Relaxed structures: InGaS2

The amount of Br in InGaS2 was varied, by putting it in place of one S atom (next to 3 In) in cells of 32 and 8 atoms. In each cell the atoms and the lattice relaxed.

Br substituting for S (next to 3 In) in InGaS2 (P-6m2), 6.25% Br, spin-polarized, relaxed in PBE+D3(BJ):
{"group": "P3m1", "cell": {"a": 7.435, "c": 16.331}, "sites": [["Br", "1a", 0, 0, 0.1964], ["Ga", "1a", 0, 0, 0.4296], ["Ga", "1a", 0, 0, 0.5798], ["Ga", "3d", 0.0011, 0.5005, 0.5798], ["Ga", "3d", 0.0011, 0.5005, 0.4297], ["In", "1b", "1/3", "2/3", 0.0794], ["In", "1b", "1/3", "2/3", 0.9085], ["In", "3d", 0.3272, 0.1636, 0.0784], ["In", "3d", 0.3403, 0.1702, 0.9067], ["S", "1a", 0, 0, 0.8329], ["S", "1b", "1/3", "2/3", 0.3654], ["S", "1b", "1/3", "2/3", 0.6433], ["S", "3d", 0.0044, 0.5022, 0.8274], ["S", "3d", 0.3334, 0.1667, 0.6424], ["S", "3d", 0.3344, 0.1672, 0.3671], ["S", "3d", 0.5009, 0.0018, 0.1568]]}

Br substituting for S (next to 3 In) in InGaS2 (P-6m2), 25% Br, relaxed in PBE+D3(BJ):
8
Lattice="3.7029 0 0 -1.8514 3.2068 0 0 0 16.2713" pbc="T T T"
In 0.447 2.416 0.969
Br 2.298 1.347 2.886
S 0.447 0.278 5.979
Ga 0.447 2.416 7.016
Ga 0.447 2.416 9.469
S 0.447 0.278 10.497
S 0.447 2.416 13.503
In 0.447 0.278 14.836
